Tetragonal Fe5Ge7 from first principles

Fe5Ge7 was derived from Fe5Sn7 (I4mm) by replacing Sn by Ge.

VASP relaxed the cell in r2SCAN, with PBE PAW potentials (Fe, Ge_d), a 500 eV cutoff, Gaussian smearing of 0.1 eV. A copy was also relaxed with PBEsol (GPAW) and the machine-learned potential MACE-MPA-0.

Computing times, on virtual CPUs of a shared Intel Xeon server
Method | k-points | One run
r2SCAN (VASP) | 6×6×6 | not given
r2SCAN (GPAW) | 6×6×6 | 7.9 min on 8 CPUs
PBEsol (GPAW) | 6×6×6 | 2.6 min on 6 CPUs
MS-PBEl (VASP) | 6×6×6 | not given
MACE-MPA-0 | n/a | under 1 s on 1 CPU
PBEsol+DMFT (w2dynamics) | 8×8×8 | not given
One run is the wall time to compute the 12-atom cell from scratch, at fixed geometry with those k-points, plus any analysis of its bands, orbitals and charges, which differs between methods. DMFT's k-points and times are for primitive cells, which can have fewer atoms, and one run covers its bands and all the iterations of its loop.

r2SCAN tends to overstate a metal's moments. Bulk Fe5Ge7 was computed with parallel spins. At its relaxed geometry under PBEsol, one antiparallel start ends about 40 meV per magnetic atom higher, and no other order was tried. That test may not hold for r2SCAN, which finds much larger moments.

{"space_group": "I4mm (No. 107)", "abc_angstrom": [7.616, 7.616, 6.1], "angles": [90, 90, 90], "sites": [["Fe", "2a", 0, 0, 0.9862], ["Fe", "8d", 0, 0.2282, 0.3137], ["Ge", "2a", 0, 0, 0.6098], ["Ge", "4b", 0, 0.5, 0.0759], ["Ge", "8c", 0.2865, 0.2865, 0.4829]]}

At 0 K, MACE-MPA-0 finds no imaginary vibration at the zone centre. In r2SCAN it is unstable against its elements.

Formation energy (eV/atom): PBEsol gives −0.145, MACE-MPA-0 gives −0.041
Spin moment per atom (μB): PBEsol gives 0.42
Volume per atom (Å³): PBEsol gives 14.01, MACE-MPA-0 gives 14.50
Bulk modulus (GPa): MACE-MPA-0 gives 95

r2SCAN-L in the program VASP has no result, as it failed a test of convergence. Dynamical mean-field theory (PBEsol+DMFT in w2dynamics; U = 6.6 eV and J = 0.82 eV on Fe d) describes the paramagnet at 600 K. Such results depend on U and J. The paramagnet is a metal whose quasiparticles are damped, so its mass enhancement is rough. It has a mass enhancement of 2.1 and unscreened d moments of up to 0.9 μB.